Relaxed structures: ZrPtSi

Films of ZrPtSi with (010) faces were cut to different thicknesses. Each has the bulk's composition, and bare surfaces. The in-plane lattice was held at the bulk's, and all atoms relaxed.

ZrPtSi (Pnma), relaxed in PBE (GPAW):
{"group": "Pnma", "cell": {"a": 6.65, "b": 3.923, "c": 7.614}, "sites": [["Pt", "4c", 0.1455, 0.75, 0.4361], ["Si", "4c", 0.2376, 0.25, 0.6222], ["Zr", "4c", 0.025, 0.75, 0.8219]]}

The (010) surface of ZrPtSi (Pnma), 3.9 Å film, relaxed in PBE (GPAW):
12
Lattice="7.6128 0 0 0 6.65 0 0 0 14.9622" pbc="T T F"
Si 4.63 1.512 6.285
Si 6.789 4.837 6.285
Pt 7.102 2.271 6.618
Pt 4.318 5.596 6.618
Zr 2.424 3.166 6.809
Zr 1.382 6.491 6.809
Zr 6.231 0.159 8.153
Zr 5.189 3.484 8.153
Pt 3.295 1.054 8.344
Pt 0.511 4.379 8.344
Si 0.824 1.813 8.678
Si 2.982 5.138 8.678

The (010) surface of ZrPtSi (Pnma), 5.9 Å film, relaxed in PBE (GPAW):
18
Lattice="7.6128 0 0 0 6.65 0 0 0 16.9244" pbc="T T F"
Si 4.792 1.513 6.349
Si 6.627 4.838 6.349
Pt 7.136 2.372 6.591
Pt 4.283 5.697 6.591
Zr 2.592 3.148 6.663
Zr 1.214 6.473 6.663
Zr 6.194 0.097 8.462
Pt 3.272 1.064 8.462
Si 0.875 1.835 8.462
Zr 5.225 3.422 8.462
Pt 0.535 4.389 8.462
Si 2.931 5.16 8.462
Pt 7.136 2.372 10.334
Zr 2.592 3.148 10.261
Pt 4.283 5.697 10.334
Zr 1.214 6.473 10.261
Si 4.792 1.513 10.575
Si 6.627 4.838 10.575

The (010) surface of ZrPtSi (Pnma), 7.8 Å film, relaxed in PBE (GPAW):
24
Lattice="7.6128 0 0 0 6.65 0 0 0 18.8867" pbc="T T F"
Si 4.857 1.513 6.324
Si 6.562 4.838 6.324
Pt 7.17 2.414 6.574
Pt 4.25 5.739 6.574
Zr 2.637 3.086 6.66
Zr 1.169 6.411 6.66
Zr 6.222 0.105 8.437
Zr 5.198 3.43 8.437
Pt 3.267 1.045 8.481
Si 0.87 1.79 8.467
Pt 0.539 4.37 8.481
Si 2.936 5.115 8.467
Si 4.676 1.535 10.419
Pt 7.074 2.28 10.406
Si 6.743 4.86 10.419
Pt 4.345 5.605 10.406
Zr 2.415 3.22 10.45
Zr 1.391 6.545 10.45
Zr 6.444 0.239 12.226
Zr 4.976 3.564 12.226
Pt 3.363 0.911 12.312
Pt 0.443 4.236 12.312
Si 1.051 1.812 12.563
Si 2.756 5.137 12.563
